Relaxed structures: Sc12Te11BrS12

A second Br atom was put on Te sites at different distances from the first, in Br-doped ScTeS. All runs used one cell of 36 atoms, in which the atoms and the lattice relaxed.

Sc12Te11BrS12 (Imm2), relaxed in r2SCAN:
{"group": "Imm2", "cell": {"a": 10.51, "b": 11.897, "c": 14.778}, "sites": [["Br", "2a", 0, 0, 0.4483], ["S", "2a", 0, 0, 0.6846], ["S", "2b", 0, 0.5, 0.1762], ["S", "4c", 0.2498, 0.5, 0.5681], ["S", "4d", 0, 0.1641, 0.1777], ["S", "4d", 0, 0.3336, 0.6722], ["S", "8e", 0.2493, 0.3344, 0.0738], ["Sc", "2a", 0, 0, 0.0633], ["Sc", "2b", 0, 0.5, 0.5592], ["Sc", "4c", 0.2484, 0.5, 0.187], ["Sc", "4d", 0, 0.1624, 0.569], ["Sc", "4d", 0, 0.3298, 0.0668], ["Sc", "8e", 0.249, 0.3358, 0.6828], ["Te", "2b", 0, 0.5, 0.9134], ["Te", "4c", 0.2391, 0.5, 0.826], ["Te", "4d", 0, 0.1673, 0.914], ["Te", "4d", 0, 0.3255, 0.4122], ["Te", "8e", 0.2497, 0.331, 0.3356]]}

Sc12Te11BrS12 (Imm2), relaxed in PBEsol:
{"group": "Imm2", "cell": {"a": 10.329, "b": 11.653, "c": 14.464}, "sites": [["Br", "2a", 0, 0, 0.4419], ["S", "2a", 0, 0, 0.6865], ["S", "2b", 0, 0.5, 0.1811], ["S", "4c", 0.2496, 0.5, 0.5638], ["S", "4d", 0, 0.1638, 0.186], ["S", "4d", 0, 0.3325, 0.6793], ["S", "8e", 0.2489, 0.3331, 0.0665], ["Sc", "2a", 0, 0, 0.0697], ["Sc", "2b", 0, 0.5, 0.5647], ["Sc", "4c", 0.2489, 0.5, 0.1807], ["Sc", "4d", 0, 0.1631, 0.5697], ["Sc", "4d", 0, 0.3281, 0.0717], ["Sc", "8e", 0.248, 0.335, 0.6795], ["Te", "2b", 0, 0.5, 0.9166], ["Te", "4c", 0.2385, 0.5, 0.83], ["Te", "4d", 0, 0.166, 0.916], ["Te", "4d", 0, 0.3279, 0.4141], ["Te", "8e", 0.2498, 0.1674, 0.8333]]}

Sc6Te5BrS6 (C2/m), close pair, relaxed in r2SCAN:
{"group": "C2/m", "cell": {"a": 17.824, "b": 11.813, "c": 10.483, "beta": 122.47}, "sites": [["Br", "4i", 0.079, 0, 0.4688], ["S", "4i", 0.188, 0.5, 0.3169], ["S", "4i", 0.1951, 0.5, 0.8231], ["S", "8j", 0.2016, 0.1648, 0.3312], ["S", "8j", 0.2016, 0.1652, 0.8316], ["Sc", "4i", 0.1843, 0.5, 0.5643], ["Sc", "4i", 0.1855, 0.5, 0.063], ["Sc", "8j", 0.1904, 0.1642, 0.0717], ["Sc", "8j", 0.1963, 0.162, 0.5771], ["Te", "4i", 0.0445, 0, 0.9259], ["Te", "8j", 0.0404, 0.3306, 0.9173], ["Te", "8j", 0.0414, 0.3237, 0.4188]]}

Sc6Te5BrS6 (C2/m), close pair, relaxed in PBEsol:
{"group": "C2/m", "cell": {"a": 17.629, "b": 11.527, "c": 10.332, "beta": 123.14}, "sites": [["Br", "4i", 0.0773, 0, 0.4672], ["S", "4i", 0.1838, 0.5, 0.311], ["S", "4i", 0.1897, 0.5, 0.8166], ["S", "8j", 0.1958, 0.1647, 0.3246], ["S", "8j", 0.1962, 0.1658, 0.826], ["Sc", "4i", 0.1884, 0.5, 0.5661], ["Sc", "4i", 0.1898, 0.5, 0.0656], ["Sc", "8j", 0.1938, 0.1636, 0.0735], ["Sc", "8j", 0.1984, 0.1619, 0.5778], ["Te", "4i", 0.042, 0, 0.9207], ["Te", "8j", 0.0399, 0.3307, 0.9148], ["Te", "8j", 0.0423, 0.3248, 0.4182]]}

Sc6Te5BrS6 (Imm2), middle pair, relaxed in r2SCAN:
{"group": "Imm2", "cell": {"a": 10.429, "b": 11.855, "c": 15.155}, "sites": [["Br", "4d", 0, 0.3423, 0.7018], ["S", "2a", 0, 0, 0.9151], ["S", "2b", 0, 0.5, 0.4241], ["S", "4c", 0.2483, 0, 0.3277], ["S", "4d", 0, 0.1687, 0.4236], ["S", "4d", 0, 0.3328, 0.9307], ["S", "8e", 0.2495, 0.3318, 0.3205], ["Sc", "2a", 0, 0, 0.3158], ["Sc", "2b", 0, 0.5, 0.8249], ["Sc", "4c", 0.248, 0, 0.931], ["Sc", "4d", 0, 0.1731, 0.814], ["Sc", "4d", 0, 0.336, 0.3128], ["Sc", "8e", 0.2489, 0.1698, 0.4358], ["Te", "2a", 0, 0, 0.6624], ["Te", "2b", 0, 0.5, 0.1657], ["Te", "4c", 0.2483, 0, 0.584], ["Te", "4d", 0, 0.1662, 0.1615], ["Te", "8e", 0.2418, 0.1636, 0.0732]]}

Sc6Te5BrS6 (Imm2), middle pair, relaxed in PBEsol:
{"group": "Imm2", "cell": {"a": 10.272, "b": 11.639, "c": 14.645}, "sites": [["Br", "4d", 0, 0.1595, 0.6936], ["S", "2a", 0, 0, 0.4369], ["S", "2b", 0, 0.5, 0.9232], ["S", "4c", 0.2478, 0.5, 0.3183], ["S", "4d", 0, 0.1664, 0.933], ["S", "4d", 0, 0.3311, 0.4325], ["S", "8e", 0.2495, 0.1668, 0.314], ["Sc", "2a", 0, 0, 0.8224], ["Sc", "2b", 0, 0.5, 0.3226], ["Sc", "4c", 0.2464, 0.5, 0.928], ["Sc", "4d", 0, 0.1622, 0.3212], ["Sc", "4d", 0, 0.3287, 0.8152], ["Sc", "8e", 0.2495, 0.1689, 0.9301], ["Te", "2a", 0, 0, 0.168], ["Te", "2b", 0, 0.5, 0.6632], ["Te", "4c", 0.2497, 0, 0.0814], ["Te", "4d", 0, 0.3324, 0.166], ["Te", "8e", 0.2393, 0.3347, 0.0772]]}

Sc6Te5BrS6 (P-1), far pair, relaxed in r2SCAN:
{"group": "P-1", "cell": {"a": 10.373, "b": 10.818, "c": 10.88, "alpha": 66.37, "beta": 64.07, "gamma": 63.75}, "sites": [["Br", "2i", 0.2056, 0.0831, 0.2513], ["S", "2i", 0.0759, 0.4743, 0.635], ["S", "2i", 0.0825, 0.1282, 0.9626], ["S", "2i", 0.089, 0.7901, 0.292], ["S", "2i", 0.4155, 0.2056, 0.7082], ["S", "2i", 0.4237, 0.5312, 0.3684], ["S", "2i", 0.4296, 0.8598, 0.0216], ["Sc", "2i", 0.1767, 0.1984, 0.6842], ["Sc", "2i", 0.1812, 0.8516, 0.0197], ["Sc", "2i", 0.1842, 0.5111, 0.3629], ["Sc", "2i", 0.3178, 0.4825, 0.6429], ["Sc", "2i", 0.3203, 0.1348, 0.9778], ["Sc", "2i", 0.3294, 0.8048, 0.2969], ["Te", "2i", 0.1706, 0.4524, 0.961], ["Te", "2i", 0.1822, 0.7934, 0.6038], ["Te", "2i", 0.3201, 0.2185, 0.3957], ["Te", "2i", 0.3202, 0.8783, 0.7075], ["Te", "2i", 0.332, 0.5356, 0.0445]]}

Sc6Te5BrS6 (P-1), far pair, relaxed in PBEsol (doubtful: this method may have relaxed the cell to another structure than the given one):
{"group": "P-1", "cell": {"a": 10.259, "b": 10.657, "c": 10.687, "alpha": 86.57, "beta": 61.32, "gamma": 61.3}, "sites": [["Br", "2i", 0.2903, 0.9047, 0.7623], ["S", "2i", 0.0408, 0.5271, 0.1402], ["S", "2i", 0.1287, 0.8069, 0.188], ["S", "2i", 0.2078, 0.8616, 0.4709], ["S", "2i", 0.2902, 0.1454, 0.5221], ["S", "2i", 0.3759, 0.1974, 0.8024], ["S", "2i", 0.4544, 0.4833, 0.8571], ["Sc", "2i", 0.0352, 0.143, 0.5344], ["Sc", "2i", 0.1289, 0.1946, 0.8014], ["Sc", "2i", 0.2038, 0.4796, 0.8596], ["Sc", "2i", 0.2919, 0.5268, 0.1358], ["Sc", "2i", 0.3843, 0.7951, 0.1905], ["Sc", "2i", 0.4531, 0.8658, 0.4755], ["Te", "2i", 0.0213, 0.7959, 0.8859], ["Te", "2i", 0.1272, 0.5415, 0.4541], ["Te", "2i", 0.2113, 0.1225, 0.209], ["Te", "2i", 0.3794, 0.4542, 0.537], ["Te", "2i", 0.449, 0.2141, 0.1188]]}
